Relaxed structures from a DFT study of interstitial Si in MgF2 (P42/mnm)

They can include metastable forms and reference structures, such as a clean host or a free molecule. Learned potentials proposed many of the starting structures, and made any amorphous part.

A periodic cell (F128Mg64Si, charge -2), relaxed in r2SCAN:
193
Lattice="-9.2388 -9.2388 0 9.2388 -9.2388 0 0 -9.2388 12.1788" pbc="T T T"
Si 0.024 -16.192 0
F -1.795 -14.975 0.013
Mg -4.555 -13.92 0.002
Mg 0.223 -13.753 0.003
Mg 4.613 -13.845 0.001
F -3.226 -12.452 0.002
F -6.022 -10.644 0
F -1.385 -10.628 0
F 3.224 -10.624 0
Mg 4.616 -9.262 0
Mg -4.695 -9.172 -0.001
Mg 0.011 -9.228 0
F -3.224 -7.834 0
F 1.386 -7.811 0
F 5.948 -7.844 0
F -1.391 -6.053 0.001
F -5.95 -6.013 0.001
F 3.22 -6.027 0
Mg -0.016 -4.636 0.001
F -3.24 -3.249 0
F 1.379 -3.235 0.001
F -1.423 -1.628 0.001
Mg -2.24 -16.269 1.53
Mg 2.231 -16.064 1.531
F -5.536 -12.958 1.51
F -0.861 -12.908 1.519
F 3.748 -12.898 1.543
Mg -6.944 -11.544 1.508
Mg -2.304 -11.55 1.509
F -8.397 -10.194 1.51
F 5.477 -10.21 1.543
F -3.712 -10.138 1.509
F 0.938 -10.081 1.535
F -0.921 -8.332 1.528
F 3.683 -8.348 1.532
Mg -2.323 -6.936 1.526
Mg 2.318 -6.925 1.525
F -3.69 -5.515 1.535
F 0.916 -5.53 1.529
F -0.948 -3.784 1.536
F -3.763 -14.823 1.582
Mg 6.908 -11.584 1.572
Mg 2.311 -11.53 1.57
F -5.48 -8.271 1.584
F -1.458 -18.11 1.798
F 1.432 -14.221 1.8
Mg -0.041 -18.515 3.033
Mg -4.624 -13.87 3.04
Mg 0.03 -13.813 3.044
F -7.849 -12.464 3.042
F -3.225 -12.455 3.03
F -6.023 -10.641 3.029
F -1.395 -10.635 3.044
Mg -4.622 -9.227 3.04
Mg 4.631 -9.229 3.048
F 1.382 -7.819 3.049
F 1.393 -17.103 3.092
F -3.332 -16.994 3.114
F 3.317 -15.339 3.113
F -1.394 -15.239 3.085
Mg 4.597 -13.873 3.05
F 5.984 -12.481 3.091
F 3.243 -10.622 3.087
Mg 0.002 -9.235 3.056
F -3.208 -7.838 3.068
F -1.389 -6.041 3.051
F 3.203 -6.022 3.066
Mg -0.008 -4.626 3.055
F 1.281 -12.22 3.162
F 7.941 -10.875 3.152
Mg -2.31 -11.557 4.545
Mg -6.936 -11.54 4.544
F 0.92 -19.377 4.578
F -0.955 -17.597 4.576
F 3.708 -17.598 4.595
Mg 2.313 -16.187 4.565
Mg -2.319 -16.15 4.562
F -3.71 -14.735 4.592
F 0.947 -14.74 4.58
F 5.548 -14.742 4.591
F -5.549 -12.95 4.555
F -0.933 -12.964 4.585
F 3.671 -12.952 4.576
F 8.296 -13.03 4.612
Mg 6.921 -11.601 4.61
Mg 2.311 -11.494 4.612
F -3.696 -10.147 4.556
F 0.938 -10.065 4.614
F 5.557 -10.147 4.574
F 3.681 -8.36 4.59
F -0.928 -8.331 4.573
Mg -2.31 -6.918 4.575
Mg 2.303 -6.942 4.573
F 0.923 -5.528 4.571
F 1.389 -21.676 6.065
F -1.395 -19.901 6.113
Mg -4.598 -18.484 6.091
Mg -0.021 -18.465 6.072
F -3.23 -17.063 6.094
F 1.372 -17.055 6.085
F 6.009 -17.063 6.086
F -6.012 -15.274 6.082
F -1.376 -15.285 6.084
F 3.225 -15.275 6.098
Mg -9.223 -13.874 6.105
Mg -4.646 -13.853 6.087
Mg 0.016 -13.874 6.076
Mg 4.591 -13.852 6.093
F -3.257 -12.445 6.058
F 1.386 -12.434 6.116
F 5.98 -12.445 6.12
F -5.988 -10.652 6.057
F -1.393 -10.662 6.066
F 3.251 -10.652 6.124
Mg -4.598 -9.245 6.089
Mg -0.021 -9.224 6.107
F 1.371 -7.814 6.094
F -1.378 -6.045 6.096
F -0.931 -22.203 7.596
Mg -2.31 -20.797 7.634
Mg 2.313 -20.736 7.569
F -3.695 -19.387 7.623
F 0.938 -19.308 7.565
F -5.53 -17.6 7.585
F -0.927 -17.572 7.607
F 3.684 -17.598 7.59
Mg -6.925 -16.188 7.613
Mg -2.308 -16.158 7.605
Mg 2.305 -16.182 7.607
Mg 6.92 -16.15 7.618
F 0.924 -14.768 7.609
F -8.29 -14.741 7.6
F -3.688 -14.741 7.587
F 5.528 -14.735 7.587
F -5.564 -12.952 7.603
F -0.942 -13.03 7.569
F 3.689 -12.951 7.627
Mg -2.316 -11.601 7.569
Mg 2.303 -11.539 7.636
F -3.678 -10.147 7.605
F 0.921 -10.135 7.6
F -0.954 -8.357 7.605
F 1.283 -21.462 9.019
F -1.296 -10.876 9.026
Mg 0.033 -23.056 9.138
F -3.225 -21.694 9.15
F -1.395 -19.875 9.137
F 3.245 -19.86 9.092
Mg -4.618 -18.467 9.138
Mg 0.003 -18.476 9.123
Mg 4.635 -18.467 9.131
F -7.844 -17.102 9.088
F -3.204 -17.079 9.111
F 1.385 -17.061 9.13
F 5.911 -16.994 9.069
F -5.916 -15.34 9.061
F -1.387 -15.281 9.13
F 3.206 -15.264 9.116
F 7.845 -15.238 9.093
Mg -4.639 -13.873 9.128
Mg -0.007 -13.865 9.125
Mg 4.617 -13.871 9.142
F -3.251 -12.482 9.088
F 1.39 -12.464 9.138
Mg -0.039 -9.278 9.144
F 3.216 -10.64 9.151
F 1.439 -23.467 10.375
F 7.786 -18.113 10.383
F 3.75 -22.137 10.635
Mg 2.314 -20.769 10.608
F 5.479 -19.449 10.637
F 0.94 -19.321 10.644
F 3.684 -17.588 10.648
F -5.471 -17.505 10.591
Mg -6.998 -16.062 10.643
F -3.689 -14.755 10.645
F 5.484 -14.819 10.602
F -0.946 -13.023 10.646
Mg -2.329 -11.584 10.608
F -0.861 -22.152 10.663
Mg -2.303 -20.792 10.672
F -3.71 -19.379 10.67
F -0.919 -17.571 10.65
Mg 7.008 -16.266 10.654
Mg -2.322 -16.176 10.653
Mg 2.318 -16.166 10.655
F 0.916 -14.769 10.652
F 3.704 -12.959 10.671
Mg 2.295 -11.546 10.672
F 0.842 -10.197 10.667
F 1.396 -21.489 12.177
Mg 8.974 -18.608 12.177
F -7.416 -17.36 12.165

A periodic cell (F128Mg64Si, charge -4), relaxed in r2SCAN:
193
Lattice="-9.2388 -9.2388 0 9.2388 -9.2388 0 0 -9.2388 12.1788" pbc="T T T"
F -1.516 -15.146 0.002
F 3.272 -15.127 0.01
Mg 4.684 -13.793 0.012
F -3.014 -12.576 0.008
F 3.219 -10.625 0.008
F 3.237 -5.996 0.013
Mg -0.038 -4.684 0.014
F 1.418 -3.343 0.014
Si -6.866 -9.222 0.784
F -1.014 -17.578 1.501
Mg -2.335 -16.115 1.506
F -3.766 -14.736 1.514
F -0.835 -12.943 1.534
F 3.736 -12.88 1.543
Mg -2.232 -11.578 1.52
Mg 2.288 -11.551 1.538
F -3.571 -10.155 1.503
F 0.926 -10.112 1.527
F 5.57 -10.131 1.52
F -0.916 -8.326 1.512
F 3.733 -8.333 1.524
Mg 2.354 -6.915 1.528
F 0.909 -5.577 1.547
F -3.548 -5.323 1.508
F -1.004 -3.864 1.525
Mg 2.303 -16.064 1.569
F -5.644 -13.013 1.616
Mg -7.076 -11.562 1.617
Mg 7.189 -11.397 1.565
Mg -2.621 -7.12 1.588
F 1.128 -14.469 1.73
F 0.013 -1.613 1.661
F -4.586 -7.496 1.874
Mg -4.835 -9.203 2.806
Mg 0.182 -18.461 2.863
F -1.39 -15.201 3.037
Mg 4.688 -13.811 3.024
F -3.191 -12.483 3.046
F 3.244 -10.606 3.047
Mg 4.674 -9.248 3.037
F 1.425 -7.842 3.047
Mg -0.066 -4.696 3.038
F -3.236 -17.03 3.055
Mg -4.631 -13.851 3.054
Mg 0.013 -13.773 3.103
F 6.074 -12.398 3.062
F 1.388 -12.329 3.135
F -1.335 -10.665 3.076
Mg -0.024 -9.195 3.052
F -1.45 -6.083 3.065
F 3.231 -6.05 3.094
F 1.171 -16.76 3.229
F 3.207 -15.089 3.167
F -7.865 -12.581 3.161
F -5.839 -10.891 3.251
F 7.643 -10.4 3.27
F -2.894 -8.18 3.297
F 0.945 -19.395 4.534
F 3.678 -17.539 4.541
Mg -2.255 -16.155 4.542
F -0.899 -17.532 4.603
Mg 2.313 -16.079 4.587
F -3.678 -14.771 4.578
F 5.559 -14.778 4.57
F 8.313 -12.963 4.578
F -0.932 -12.9 4.621
F 3.78 -12.874 4.592
Mg -6.926 -11.612 4.609
Mg -2.345 -11.515 4.554
Mg 2.358 -11.493 4.601
Mg 6.915 -11.527 4.604
F -3.732 -10.199 4.629
F 5.46 -10.171 4.627
F 0.954 -10.106 4.586
F 3.723 -8.326 4.562
Mg -2.27 -6.974 4.608
Mg 2.311 -6.949 4.598
F 0.878 -5.588 4.588
F 0.947 -14.618 4.67
F -5.556 -13.06 4.65
F -0.76 -8.264 4.663
Mg 0.023 -18.472 6.019
Mg -4.636 -9.231 6.014
F 1.39 -21.712 6.127
F -1.366 -19.894 6.123
F 3.213 -19.89 6.108
Mg -4.609 -18.441 6.087
F -3.192 -17.051 6.077
F 6.025 -17.076 6.139
F 1.406 -17.047 6.091
F -5.995 -15.295 6.124
F 7.837 -15.25 6.117
F -1.371 -15.211 6.083
F 3.241 -15.234 6.123
Mg -4.595 -13.899 6.113
Mg 4.644 -13.857 6.071
Mg 0.007 -13.781 6.134
F -3.214 -12.478 6.092
F 6.05 -12.474 6.115
F 1.418 -12.393 6.128
F -1.394 -10.62 6.091
F 3.227 -10.6 6.141
Mg 0.049 -9.251 6.119
Mg 0.003 -4.633 6.077
F 1.458 -7.86 6.152
F -0.906 -22.212 7.591
Mg -2.281 -20.803 7.627
Mg 2.34 -20.769 7.61
F -3.655 -19.395 7.555
F 0.954 -19.353 7.561
F -5.482 -17.567 7.592
F -0.855 -17.56 7.58
F 3.694 -17.581 7.565
Mg 2.296 -16.178 7.599
Mg 6.945 -16.163 7.634
Mg -2.236 -16.142 7.583
F -8.315 -14.781 7.574
F -3.659 -14.762 7.614
F 5.556 -14.764 7.591
F 0.917 -14.747 7.627
F -5.513 -12.952 7.618
F -0.92 -12.914 7.637
F 3.738 -12.94 7.58
Mg -2.346 -11.531 7.584
F -3.748 -10.141 7.583
F 0.914 -10.14 7.628
F -0.893 -8.308 7.607
Mg -6.902 -16.18 7.698
Mg 2.335 -11.528 7.68
F -3.095 -17.08 9.036
Mg 0.05 -23.073 9.098
F -3.195 -21.725 9.131
F 1.383 -21.597 9.078
F -1.285 -19.95 9.099
F 3.213 -19.849 9.129
Mg -4.514 -18.478 9.073
Mg 0.046 -18.492 9.106
Mg 4.601 -18.447 9.105
F 1.426 -17.082 9.131
F 6.003 -17.046 9.134
F 3.278 -15.362 9.063
F -5.946 -15.273 9.103
F -1.359 -15.231 9.116
F 7.857 -15.239 9.131
Mg 4.612 -13.892 9.1
F -3.23 -12.47 9.097
F 1.399 -12.449 9.108
F -1.51 -10.584 9.065
F 3.276 -10.62 9.146
Mg -0.034 -9.232 9.14
F -7.823 -17.11 9.183
Mg -4.614 -13.89 9.153
Mg 0.025 -13.812 9.164
F 1.175 -23.815 10.41
F -5.266 -17.431 10.443
F -3.456 -19.354 10.47
F 3.446 -13.234 10.45
F 0.67 -10.382 10.482
F -0.819 -22.239 10.648
F 3.766 -22.126 10.635
F 5.462 -19.394 10.594
F -0.841 -17.564 10.595
F 8.302 -17.532 10.619
Mg -2.285 -16.19 10.641
F 0.893 -14.803 10.643
F 5.508 -14.726 10.64
Mg -2.347 -11.542 10.617
Mg -2.207 -20.856 10.665
Mg 2.311 -20.798 10.661
F 0.947 -19.367 10.656
F 3.713 -17.559 10.656
Mg 2.353 -16.125 10.66
Mg 6.919 -16.113 10.679
F -3.648 -14.738 10.655
F -0.936 -12.953 10.666
Mg 2.36 -11.416 10.822
Mg -6.905 -16.363 10.885
F -5.141 -20.679 11.771
F 7.665 -19.733 12.019
Mg -4.553 -18.691 12.042
F -3.106 -17.237 12.043
Mg -4.734 -22.831 12.126
F 0.815 -25.28 12.163
Mg 0.21 -23.343 12.154
F 1.428 -21.697 12.169
F 6.043 -21.618 12.176
F -1.323 -19.887 12.16
Mg 4.648 -18.497 12.174
Mg 0.006 -18.435 12.176
F 1.434 -17.064 12.175
F 5.988 -17.056 12.157
F -1.404 -15.332 12.167
Mg -0.001 -9.315 12.163

A periodic cell (F128Mg64Si, charge -3, atomic moments summing to 0.4 μB), relaxed in r2SCAN:
193
Lattice="-9.2388 -9.2388 0 9.2388 -9.2388 0 0 -9.2388 12.1788" pbc="T T T"
F -1.521 -15.158 0.012
Mg 4.663 -13.771 0.004
F -3.046 -12.558 0.011
F 1.418 -12.465 0.004
F 3.2 -10.617 0.007
Mg -0.01 -9.191 0.005
F 1.42 -7.818 0.002
F 5.99 -7.823 0.003
F -1.422 -6.047 0.015
F 3.228 -5.997 0.03
Mg -0.039 -4.645 0.019
F 1.421 -3.304 0.02
Mg 0.03 -0.046 0.013
Si -6.77 -9.182 0.669
F -0.979 -17.563 1.534
Mg -2.338 -16.115 1.516
Mg 2.346 -16.055 1.547
F -3.77 -14.738 1.524
F -0.837 -12.961 1.528
F 3.717 -12.881 1.546
Mg -2.215 -11.592 1.527
Mg 2.274 -11.542 1.538
F -3.544 -10.157 1.535
F 0.912 -10.105 1.533
F 5.511 -10.129 1.524
F -0.92 -8.305 1.517
F 3.71 -8.31 1.532
Mg 2.321 -6.899 1.535
F 0.882 -5.555 1.544
F -3.562 -5.289 1.501
F -0.952 -3.736 1.543
F -5.593 -12.943 1.585
Mg -7.056 -11.537 1.605
Mg 6.993 -11.476 1.56
Mg -2.606 -7.065 1.599
F 1.076 -14.547 1.728
F -8.88 -10.648 1.839
F -4.601 -7.451 1.944
Mg -4.7 -9.171 2.888
Mg -4.643 -13.828 3.049
Mg 4.642 -13.836 3.036
F -3.188 -12.479 3.049
Mg 4.631 -9.226 3.049
Mg -0.056 -4.662 3.047
Mg -0.039 -18.443 3.053
F -3.239 -17.037 3.061
F -1.407 -15.217 3.058
Mg -0.002 -13.785 3.103
F 1.379 -12.353 3.123
F 6.017 -12.418 3.078
F -1.332 -10.665 3.081
F 3.22 -10.602 3.052
Mg -0.032 -9.187 3.06
F 1.417 -7.833 3.05
F -1.467 -6.036 3.06
F 3.212 -6.016 3.086
F 1.254 -16.945 3.195
F 3.144 -15.083 3.169
F -7.816 -12.6 3.16
F -5.982 -10.729 3.208
F 7.616 -10.476 3.184
F -2.87 -8.172 3.296
F 0.874 -19.397 4.598
F -0.947 -17.541 4.62
F 3.7 -17.52 4.557
Mg -2.305 -16.133 4.569
Mg 2.29 -16.116 4.586
F -3.708 -14.752 4.576
F 5.536 -14.79 4.569
F 0.894 -14.691 4.648
F -5.535 -12.975 4.624
F -0.933 -12.908 4.622
F 3.756 -12.886 4.595
F 8.306 -12.94 4.577
Mg -6.953 -11.573 4.611
Mg -2.341 -11.509 4.561
Mg 2.34 -11.504 4.598
Mg 6.886 -11.535 4.61
F -3.765 -10.198 4.585
F 5.461 -10.153 4.614
F 0.943 -10.11 4.586
F 3.708 -8.306 4.568
Mg -2.26 -6.953 4.619
Mg 2.297 -6.927 4.595
F 0.859 -5.576 4.592
F -0.755 -8.244 4.662
Mg -4.629 -9.226 6.032
F 1.388 -21.696 6.13
F -1.405 -19.877 6.118
F 3.204 -19.863 6.106
Mg -0.01 -18.464 6.086
Mg -4.626 -18.44 6.09
F 1.38 -17.054 6.099
F 6.035 -17.081 6.135
F -3.219 -17.042 6.091
F -6.012 -15.254 6.111
F -1.394 -15.213 6.093
F 3.213 -15.24 6.115
F 7.833 -15.23 6.123
Mg -4.616 -13.856 6.108
Mg 4.623 -13.867 6.078
Mg 9.238 -13.852 6.081
Mg 0.001 -13.801 6.131
F -3.217 -12.454 6.095
F 6.024 -12.474 6.116
F 1.411 -12.416 6.118
F -1.404 -10.603 6.089
F 3.216 -10.601 6.128
Mg 0.045 -9.238 6.119
F 1.456 -7.848 6.146
F -0.926 -22.2 7.585
Mg -2.307 -20.795 7.628
Mg 2.334 -20.743 7.615
F -3.673 -19.38 7.565
F 0.942 -19.336 7.589
F -5.501 -17.552 7.594
F -0.895 -17.553 7.615
F 3.694 -17.574 7.577
Mg 2.286 -16.179 7.604
Mg 6.946 -16.158 7.634
Mg -2.272 -16.128 7.601
F -8.315 -14.758 7.578
F 0.904 -14.752 7.63
F 5.546 -14.768 7.595
F -3.675 -14.732 7.606
F -5.524 -12.929 7.626
F -0.915 -12.907 7.634
F 3.727 -12.948 7.589
Mg -2.336 -11.522 7.597
F -3.743 -10.136 7.593
F 0.914 -10.141 7.622
F -0.888 -8.3 7.614
Mg -6.906 -16.156 7.674
Mg 2.327 -11.535 7.659
Mg 0.031 -23.048 9.089
F -3.208 -21.722 9.139
F 1.359 -21.567 9.073
F -1.281 -19.963 9.094
F 3.218 -19.837 9.144
Mg -4.542 -18.464 9.082
Mg 0.025 -18.483 9.135
Mg 4.611 -18.442 9.12
F 1.409 -17.073 9.143
F -3.158 -17.03 9.066
F 6.013 -17.047 9.135
F 3.26 -15.353 9.07
F -5.938 -15.276 9.118
F -1.376 -15.215 9.125
F 7.868 -15.247 9.143
Mg -4.608 -13.859 9.148
Mg 4.608 -13.898 9.107
F 1.41 -12.458 9.112
F -3.22 -12.442 9.123
F -1.484 -10.578 9.081
F 3.269 -10.622 9.117
Mg -0.02 -9.221 9.14
F -7.836 -17.072 9.17
Mg 0.017 -13.813 9.162
F 1.195 -23.753 10.396
F -3.399 -19.303 10.445
F -5.354 -17.49 10.494
F 3.467 -13.242 10.492
F 0.72 -10.352 10.485
F 3.749 -22.119 10.633
F 5.505 -19.361 10.632
F 8.285 -17.575 10.647
F -0.865 -17.545 10.617
F 5.515 -14.741 10.648
Mg -2.308 -11.505 10.641
F -0.836 -22.246 10.659
Mg -2.21 -20.852 10.66
Mg 2.292 -20.794 10.66
F 0.936 -19.36 10.674
F 3.703 -17.547 10.659
Mg -2.29 -16.159 10.652
Mg 2.336 -16.116 10.664
Mg 6.923 -16.133 10.682
F 0.884 -14.786 10.656
F -3.663 -14.718 10.663
F -0.93 -12.934 10.669
Mg -6.91 -16.208 10.777
Mg 2.366 -11.483 10.755
F -5.139 -20.566 11.672
Mg -4.426 -18.723 12.048
F 0.817 -25.295 12.075
Mg -4.7 -22.901 12.134
F 7.768 -19.814 12.148
F -3.12 -17.194 12.07
F 3.265 -24.35 12.177
Mg 0.191 -23.345 12.151
F 6.018 -21.596 12.173
F -1.334 -19.887 12.168
Mg 4.612 -18.471 12.176

A periodic cell (F128Mg64Si, charge -1, atomic moments summing to 0.4 μB), relaxed in r2SCAN:
193
Lattice="-9.2388 -9.2388 0 9.2388 -9.2388 0 0 -9.2388 12.1788" pbc="T T T"
F -1.437 -15.204 0.042
Mg -0.003 -13.839 0.019
Mg 4.615 -13.846 0.014
F 5.997 -12.466 0.04
F 1.386 -12.437 0.014
F -5.933 -10.708 0.043
F -1.388 -10.666 0.002
F 7.813 -10.677 0.022
F 3.203 -10.622 0
Mg -4.593 -9.256 0.012
Mg 4.598 -9.225 0.012
F -3.218 -7.829 0.025
F 3.236 -6.095 0.036
Mg -0.006 -4.641 0.006
F 1.377 -17.027 0.085
F 3.232 -15.221 0.053
F 5.866 -7.721 0.058
Mg 4.605 -4.662 0.053
F 1.429 -3.325 0.079
F -0.937 -17.583 1.54
Mg -2.314 -16.179 1.549
Mg 2.302 -16.16 1.549
F 0.911 -14.74 1.54
F -0.92 -12.94 1.534
F 3.696 -12.926 1.522
Mg -6.938 -11.557 1.524
Mg -2.327 -11.559 1.509
Mg 2.297 -11.53 1.541
Mg 6.932 -11.537 1.541
F -3.694 -10.143 1.541
F 0.896 -10.14 1.514
F 5.526 -10.133 1.521
F 3.667 -8.363 1.545
F -5.535 -8.329 1.523
F -0.929 -8.326 1.507
Mg 2.283 -6.956 1.523
Mg -2.32 -6.917 1.518
F 0.88 -5.569 1.532
F -3.717 -5.513 1.532
F -0.926 -3.72 1.526
F -3.7 -14.763 1.562
F -5.537 -12.972 1.558
F -8.332 -10.158 1.568
Mg -0.007 -18.478 3.045
F -1.397 -15.255 3.046
Mg 4.601 -13.834 3.036
F -3.239 -12.467 3.028
F 1.39 -12.451 3.047
F 6.008 -12.442 3.04
F -6.026 -10.642 3.041
F -1.424 -10.642 3.018
Mg -4.641 -9.234 3.034
Mg -0.034 -9.236 3.031
F -3.253 -7.821 3.03
F 1.369 -7.842 3.026
F -1.421 -6.004 3.033
F 3.203 -6.027 3.032
Mg -0.01 -4.616 3.035
F -3.223 -17.081 3.059
F 1.385 -17.075 3.053
F 3.212 -15.249 3.061
Mg -4.637 -13.867 3.06
Mg -0.004 -13.845 3.055
F -7.848 -12.464 3.056
F 3.21 -10.632 3.057
F 7.827 -10.633 3.065
Mg 4.611 -9.24 3.051
F 3.653 -17.593 4.546
F 5.514 -14.721 4.548
F 3.711 -12.908 4.533
Mg -2.343 -11.553 4.526
F -3.751 -10.143 4.549
F 0.876 -10.145 4.506
F -0.959 -8.311 4.519
F 3.716 -8.309 4.55
Mg -2.346 -6.91 4.536
Mg 2.283 -6.937 4.536
F 0.902 -19.384 4.573
F -0.9 -17.561 4.565
Mg -2.293 -16.155 4.567
Mg 2.286 -16.176 4.569
F -3.709 -14.769 4.561
F 0.874 -14.807 4.555
F -0.928 -12.952 4.566
F -5.532 -12.926 4.559
F 8.316 -12.929 4.551
Mg -6.935 -11.535 4.559
Mg 2.281 -11.526 4.6
Mg 6.908 -11.549 4.573
F 5.521 -10.152 4.564
F 0.887 -5.518 4.551
F -3.168 -17.094 6.05
F 5.824 -16.932 6.014
F -6.029 -15.188 5.997
F 7.78 -15.186 6.046
F 1.483 -12.596 6.027
F -3.249 -12.478 6.05
F -1.539 -10.627 6.005
F 1.39 -7.825 6.006
F 1.381 -21.673 6.072
F -1.41 -19.882 6.092
F 3.203 -19.866 6.097
Mg -4.608 -18.453 6.077
Mg -0.014 -18.478 6.092
Mg 4.596 -18.466 6.072
F 1.396 -17.09 6.105
F -1.403 -15.259 6.098
F 3.207 -15.278 6.072
Mg 0.01 -13.863 6.088
Mg -4.622 -13.847 6.071
Mg 4.557 -13.829 6.063
Mg 9.224 -13.831 6.066
F 5.999 -12.458 6.093
F 3.214 -10.601 6.11
Mg -0.039 -9.237 6.067
F 0.653 -10.542 7.226
F -1.353 -8.357 7.269
F -5.338 -17.382 7.528
Mg 6.795 -16.027 7.513
F 3.618 -12.97 7.536
Mg -2.323 -11.604 7.545
F -0.938 -22.199 7.613
Mg -2.333 -20.785 7.618
Mg 2.287 -20.796 7.606
F -3.719 -19.383 7.597
F 0.9 -19.39 7.612
F -0.915 -17.571 7.615
F 3.719 -17.561 7.636
Mg -2.342 -16.188 7.616
Mg 2.304 -16.161 7.615
Mg -6.812 -16.02 7.569
F -3.719 -14.76 7.59
F 0.89 -14.796 7.624
F -8.31 -14.678 7.568
F 5.441 -14.698 7.647
F -0.938 -12.99 7.6
F -5.528 -12.925 7.59
F -3.725 -10.151 7.605
Mg 2.263 -11.476 7.666
F 2.309 -9.616 8.746
Mg 0.001 -23.112 9.131
F -3.192 -21.725 9.139
F 1.382 -21.69 9.138
F -1.391 -19.89 9.127
F 3.198 -19.893 9.134
Mg -4.729 -18.551 9.132
Mg -0.012 -18.477 9.134
Mg 4.58 -18.522 9.133
F 6.148 -17.195 9.137
F -3.23 -17.108 9.139
F 1.405 -17.093 9.137
F -1.419 -15.27 9.135
F 3.205 -15.25 9.128
F 7.823 -15.326 9.123
Mg -0.009 -13.86 9.135
Mg -4.595 -13.82 9.135
Mg 4.492 -13.708 9.144
F -3.241 -12.476 9.123
F -1.56 -10.754 9.139
Mg -1.174 -8.946 9.097
Si 1.154 -8.358 9.072
F -5.976 -15.112 9.155
F 1.405 -12.482 9.16
F 3.719 -11.208 9.314
F 3.722 -17.564 10.629
Mg -2.341 -16.191 10.649
F 5.479 -14.725 10.617
F 0.912 -23.954 10.686
F -0.931 -22.208 10.653
F 3.725 -22.146 10.679
Mg -2.318 -20.788 10.652
Mg 2.291 -20.792 10.666
F 0.9 -19.391 10.653
F 5.518 -19.393 10.668
F -3.624 -19.337 10.687
F -5.449 -17.551 10.714
F -0.919 -17.574 10.656
Mg 2.312 -16.161 10.655
Mg -6.849 -16.091 10.691
Mg 6.834 -16.049 10.744
F 0.896 -14.793 10.657
F -3.705 -14.749 10.675
F -0.935 -12.989 10.67
Mg -2.341 -11.618 10.702
Mg 2.344 -11.625 10.705
F 3.581 -13.142 10.794
F 7.963 -17.603 10.947
F 0.964 -10.353 10.956
F -3.24 -21.714 12.173
Mg -9.214 -18.488 12.167
Mg -0.016 -18.482 12.173
F 1.391 -17.096 12.161
F -1.411 -15.268 12.172
